Crystal record: RbScPBr (R3m)

RbScPBr was modelled from KScPBr (R3m; itself made from EuTe by substitution) by replacing K by Rb.

The geometry is from PBE (VASP, 450 eV cutoff) under symmetry constraints. Single-point runs followed with the hybrid HSE06 (VASP). Values from the machine-learned potential MACE-MPA-0 and r2SCAN (VASP) follow a separate relaxation.

Computing times, on virtual CPUs of a shared server
Method | k-points | Work | Runs | Total CPU time
PBE (VASP) | 8×8×8 | 6 cells of 4 atoms, relaxed, some with phonons, elastic constants and permittivity | 154 | 8.2 h
r2SCAN (VASP) | 8×8×8 | 6 cells of 4 atoms, relaxed | 32 | 70 min
HSE06 (VASP) | 4×4×4 | 6 cells of 4 atoms, fixed geometry | 6 | 55 min
MACE-MPA-0 | n/a | 6 cells of 4 atoms, relaxed, some with phonons and elastic constants | 218 | 1.2 min
This crystal was computed as one of a series. A total includes any relaxation, mostly from another method's geometry, and further runs for band edges, spin states, other properties or references, whose cells and meshes can differ.

The formation energy's elemental references include the Br2 molecule and orthorhombic P.

data_RbScPBr
_symmetry_space_group_name_H-M 'R3m'
_symmetry_Int_Tables_number 160
_cell_length_a 4.059
_cell_length_b 4.059
_cell_length_c 24.1
_cell_angle_alpha 90
_cell_angle_beta 90
_cell_angle_gamma 120
loop_
_atom_site_label
_atom_site_fract_x
_atom_site_fract_y
_atom_site_fract_z
P1 0 0 0.2737
Rb1 0 0 0.5079
Sc1 0 0 0.9853
Br1 0 0 0.7331

Property | Method and value
Band gap (eV) | PBE gives 2.10, HSE06 gives 3.01, r2SCAN gives 2.42
Formation energy (eV/atom) | PBE gives −1.259, MACE-MPA-0 gives −1.282, r2SCAN gives −1.485
Volume per atom (Å³) | PBE gives 28.66, MACE-MPA-0 gives 28.41, r2SCAN gives 28.24
Mean static permittivity | PBE gives 14.3
Bulk modulus (GPa) | PBE gives 33, MACE-MPA-0 gives 37
Harmonic-mean electron mass (m_e) | PBE gives 1.390
Long-wavelength refractive index | PBE gives 2.44
Shear modulus (GPa) | PBE gives 17, MACE-MPA-0 gives 16
Debye temperature from elasticity (K) | PBE gives 236, MACE-MPA-0 gives 235

In PBE the gap is nearly direct; the valence edge is mainly Sc d and P p; the conduction edge is mainly Sc d.

At 0 K, PBE finds no imaginary vibration at the zone centre.